Relaxed structures: PtPdSi2

Films of PtPdSi2 with (100) faces were cut to different thicknesses. Each has the bulk's composition, and bare surfaces. Indices refer to the conventional cell of the ordered crystal (Pmn21). The in-plane lattice was held at the bulk's, and all atoms relaxed.

The (100) surface of PtPdSi2 (Pmn21), 8.8 Å film, relaxed in PBEsol (VASP):
20
Lattice="5.5526 0 0 0 5.9928 0 0 0 20.0671" pbc="T T F"
Si 3.144 5.622 6.527
Si 0.429 3.367 6.594
Pt 1.339 1.152 6.703
Pd 4.11 1.833 6.65
Si 5.182 0.469 8.239
Pt 4.181 4.184 8.207
Si 2.411 2.535 8.251
Pd 1.406 4.816 8.354
Pt 1.392 1.169 10.034
Pd 4.154 1.844 10.034
Si 0.351 3.455 10.034
Si 3.211 5.504 10.034
Pd 1.406 4.816 11.713
Si 5.182 0.469 11.828
Si 2.411 2.535 11.816
Pt 4.181 4.184 11.86
Pt 1.339 1.152 13.364
Pd 4.11 1.833 13.417
Si 0.429 3.367 13.473
Si 3.144 5.622 13.54
